Relaxed structures: YScIn2N4

The amount of Ge in YScIn2N4 was varied, by putting it in place of one In atom (site 2 of 2) in cells of 32 and 16 atoms. In each cell the atoms and the lattice relaxed.

Ge substituting for In (site 2 of 2) in YScIn2N4 (C2/m), 12.5% Ge, relaxed in r2SCAN:
32
Lattice="0.0008 6.598 -0.0007 0.527 -3.2983 -5.7224 -10.758 -1.6509 0.0508" pbc="T T T"
In -6.202 -3.272 -5.309
In -6.199 -0.026 -5.309
N -2.328 -3.195 -5.155
N -2.332 -0.11 -5.159
Sc -9.012 -1.654 -4.617
Sc -8.995 1.648 -4.58
N -4.946 1.65 -4.229
N -5.08 -1.65 -4.037
Y -1.025 -1.649 -3.957
Y -1.059 1.649 -3.956
N -7.779 -3.32 -3.6
N -7.774 0.023 -3.606
In -3.763 -0.039 -3.213
In -3.762 3.338 -3.215
N 0.233 0.017 -2.873
N 0.237 3.281 -2.882
In -6.61 -1.65 -2.508
In -6.47 1.65 -2.46
N -2.476 4.948 -2.093
N -2.531 1.649 -2.019
Y -9.22 0.005 -1.729
Y -9.222 3.29 -1.727
N -5.109 0.198 -1.269
N -5.109 3.104 -1.272
Sc -1.215 -0.013 -1.074
Sc -1.226 3.313 -1.079
N -7.879 4.944 -0.658
N -7.97 1.653 -0.6
Ge -3.821 1.651 -0.553
In -4.02 4.949 -0.386
N -10.754 -0.002 0.043
N -0.036 4.949 -0.003

Ge substituting for In (site 2 of 2) in YScIn2N4 (C2/m), 12.5% Ge, relaxed in PBEsol:
32
Lattice="0.001 6.5733 -0.0008 0.5198 -3.2859 -5.6937 -10.6955 -1.645 0.043" pbc="T T T"
In -6.179 -3.262 -5.292
In -6.176 -0.024 -5.292
N -2.308 -3.182 -5.128
N -2.309 -0.108 -5.132
Sc -8.968 -1.648 -4.602
Sc -8.954 1.642 -4.568
N -4.92 1.644 -4.212
N -5.039 -1.644 -4.037
Y -1.019 -1.642 -3.934
Y -1.061 1.644 -3.937
N -7.748 -3.305 -3.593
N -7.743 0.021 -3.599
In -3.732 -0.035 -3.196
In -3.732 3.321 -3.197
N 0.229 0.018 -2.857
N 0.235 3.269 -2.87
In -6.572 -1.643 -2.503
In -6.445 1.643 -2.458
N -2.446 4.929 -2.077
N -2.503 1.641 -2.004
Y -9.167 0.004 -1.73
Y -9.168 3.279 -1.728
N -5.085 0.192 -1.268
N -5.083 3.095 -1.27
Sc -1.203 -0.012 -1.071
Sc -1.213 3.301 -1.073
N -7.852 4.926 -0.66
N -7.941 1.647 -0.605
Ge -3.803 1.643 -0.53
In -3.991 4.93 -0.386
N -10.689 -0.001 0.037
N -0.035 4.93 -0.003

Ge substituting for In (site 2 of 2) in YScIn2N4 (C2/m), 25% Ge, relaxed in r2SCAN:
16
Lattice="-0.0208 3.3563 -0.0202 -0.4295 -0.0318 5.6243 10.7335 -1.7457 0.14" pbc="T T T"
N 10.703 -0.096 0.228
In 3.992 1.687 0.354
N 7.902 1.508 0.756
Sc 1.196 -0.038 1.088
N 5.489 -0.035 1.135
Y 9.168 -0.121 1.958
N 2.595 1.677 2.117
In 6.45 1.733 2.496
N 10.438 1.561 2.993
In 3.678 -0.046 3.219
N 7.623 -0.085 3.899
Y 1.015 1.635 3.923
N 5.073 1.327 4.172
Sc 9.035 1.581 4.789
N 2.321 -0.042 5.038
Ge 6.341 0.388 5.305

Ge substituting for In (site 2 of 2) in YScIn2N4 (C2/m), 25% Ge, relaxed in PBEsol:
16
Lattice="-0.0129 3.3216 -0.0131 -0.4487 -0.0208 5.611 10.671 -1.7026 0.0951" pbc="T T T"
N 10.642 -0.059 0.177
In 3.969 1.668 0.358
N 7.851 1.561 0.69
Sc 1.183 -0.027 1.082
N 5.448 -0.02 1.146
Y 9.107 -0.08 1.901
N 2.548 1.665 2.103
In 6.423 1.717 2.487
N 10.372 1.586 2.938
In 3.648 -0.042 3.205
N 7.592 -0.047 3.836
Y 1.002 1.631 3.911
N 5.035 1.341 4.163
Sc 8.982 1.603 4.726
N 2.278 -0.028 5.023
Ge 6.301 0.342 5.281
